Crystal record: Rb2Li3CoO4 (Ibam)

The starting structure is that of Cs2Li3GaO4 (Ibam), with Ga replaced by Co, and Cs replaced by Rb.

VASP relaxed the atoms and the lattice in PBE+U, with PBE PAW potentials (Li_sv, O, Co, Rb_sv), a 520 eV cutoff, Gaussian smearing of 0.05 eV, U = 3.32 eV on Co d and 5×5×5 k-points along the computed cell's own vectors. r2SCAN was run once at that geometry, with no U, from the same starting spins. The spins are collinear and spin–orbit coupling is left out, so no moment has an orbital part. An atom's moment is the part within a sphere round it, so the atoms' moments needn't add up to the cell's. In a test, such moments on V to Ni lay typically 0.2 to 0.4 μB from measured ordered moments. In a test, a search of spin orders like the one below ended with antiparallel spins for three in four known antiferromagnets, and with parallel ones for seven in eight ferromagnets.

Computing times, on virtual CPUs of a shared Intel Xeon server
Method | k-points | Work | Runs | Total CPU time
PBE+U (VASP) | 5×5×5 | 1 cell of 20 atoms, relaxed | 14 | 5.1 h
r2SCAN (VASP) | 5×5×5 | 1 cell of 20 atoms, fixed geometry | 1 | 81 min
A total includes any relaxation, mostly from another method's geometry, and further runs for band edges, spin states, other properties or references, whose cells and meshes can differ.

The PBE+U formation energy is against the pure elements, each relaxed by the same method but with no U on Co. It includes the fitted corrections of Wang et al. (2021) that the Materials Project uses: −0.687 eV for each O and −1.638 eV for each Co. In a test on known compounds, such values lay typically 0.05 eV per atom from measured enthalpies, and over 0.18 in one case of ten. It doesn't show whether the crystal is stable against other compounds.

Property | Method and value
Net spin moment of the 20-atom cell | PBE+U gives 0.00 μB, r2SCAN gives 0.00 μB
Formation energy | PBE+U gives −1.791 eV/atom
Volume | PBE+U gives 14.07 Å³ per atom

In PBE+U the state given has antiparallel spins that cancel, and a gap at the computed k-points. Its spins started with sizes of 4 μB on Co. The crystal was first relaxed from a start with parallel spins, and one other pattern of signs was then tried at that geometry. That lay 2 meV per atom of Co below the first state, so it was relaxed in its turn and is the one given. The first had parallel spins, with a net moment of 8.00 μB for this cell. So small a difference leaves the true order open. The same was done from low starting moments on Co, which ended 28 meV per atom higher, with up to 1.8 μB on Co. The relaxation kept the symmetry of the atoms and their starting spins. Any distortions of under 0.02 Å were then averaged out.

The crystal is orthorhombic (Ibam). Its 20-atom cell in JSON:
{"lattice_angstrom": [[-2.4908, 4.9595, 5.695], [2.4908, -4.9595, 5.695], [2.4908, 4.9595, -5.695]], "species": ["Li", "Li", "Li", "Li", "Li", "Li", "O", "O", "O", "O", "O", "O", "O", "O", "Co", "Co", "Rb", "Rb", "Rb", "Rb"], "fractional": [[0.4924, 0.75, 0.7424], [0.9924, 0.25, 0.7424], [0.0076, 0.75, 0.2576], [0.25, 0.75, 0.5], [0.5076, 0.25, 0.2576], [0.75, 0.25, 0.5], [0.0537, 0.9369, 0.6438], [0.2069, 0.5631, 0.1168], [0.7931, 0.4369, 0.8832], [0.5537, 0.9099, 0.1168], [0.9463, 0.0631, 0.3562], [0.7069, 0.5901, 0.6438], [0.4463, 0.0901, 0.8832], [0.2931, 0.4099, 0.3562], [0.75, 0.75, 0.0], [0.25, 0.25, 0.0], [0.3729, 0.2416, 0.6145], [0.6271, 0.7584, 0.3855], [0.8729, 0.2584, 0.1313], [0.1271, 0.7416, 0.8687]]}

Spin moments in μB, in the same order of atoms:
PBE+U: 0.00 0.00 0.00 0.00 0.00 0.00 −0.20 −0.20 0.20 0.20 0.20 0.20 −0.20 −0.20 2.93 −2.93 0.00 0.00 0.00 0.00
r2SCAN: 0.00 0.00 0.00 0.00 0.00 0.00 −0.22 −0.22 0.22 0.22 0.22 0.22 −0.22 −0.22 2.88 −2.88 0.00 0.00 0.00 0.00